Relaxed structures: SbGaSe2Te

In SbGaSe2Te, every Ga atom was replaced by Al, Sc or In. Each began in the structure of SbGaSe2Te, and the atoms and the lattice relaxed within its symmetry.

SbAlSe2Te (R3m), held on the lattice of SbGaSe2Te, relaxed in PBE+D3(BJ) (VASP):
{"group": "R3m", "cell": {"a": 4.001, "c": 27.725}, "sites": [["Al", "3a", 0, 0, 0.4011], ["Sb", "3a", 0, 0, 0.6093], ["Se", "3a", 0, 0, 0.013], ["Se", "3a", 0, 0, 0.2204], ["Te", "3a", 0, 0, 0.7853]]}
